Relaxed structures: PtCuAl

In PtCuAl, every Pt atom was replaced by Ni or Ru. Each began in the structure of PtCuAl, and the atoms and the lattice relaxed within its symmetry.

PtCuAl (F-43m), relaxed in PBE (VASP):
{"group": "F-43m", "cell": {"a": 5.868}, "sites": [["Al", "4d", 0.25, 0.25, 0.75], ["Cu", "4c", 0.25, 0.25, 0.25], ["Pt", "4a", 0, 0, 0]]}

NiCuAl (F-43m), relaxed in PBE (VASP):
{"group": "F-43m", "cell": {"a": 5.579}, "sites": [["Al", "4d", 0.25, 0.25, 0.75], ["Cu", "4c", 0.25, 0.25, 0.25], ["Ni", "4a", 0, 0, 0]]}

RuCuAl (F-43m), unstable to distortion according to a learned potential, relaxed in PBE (VASP):
{"group": "F-43m", "cell": {"a": 5.795}, "sites": [["Al", "4d", 0.25, 0.25, 0.75], ["Cu", "4c", 0.25, 0.25, 0.25], ["Ru", "4a", 0, 0, 0]]}

NiCuAl (F-43m), held on the lattice of PtCuAl, spin-polarized, relaxed in PBE (VASP):
{"group": "F-43m", "cell": {"a": 5.869}, "sites": [["Al", "4d", 0.25, 0.25, 0.75], ["Cu", "4c", 0.25, 0.25, 0.25], ["Ni", "4a", 0, 0, 0]]}
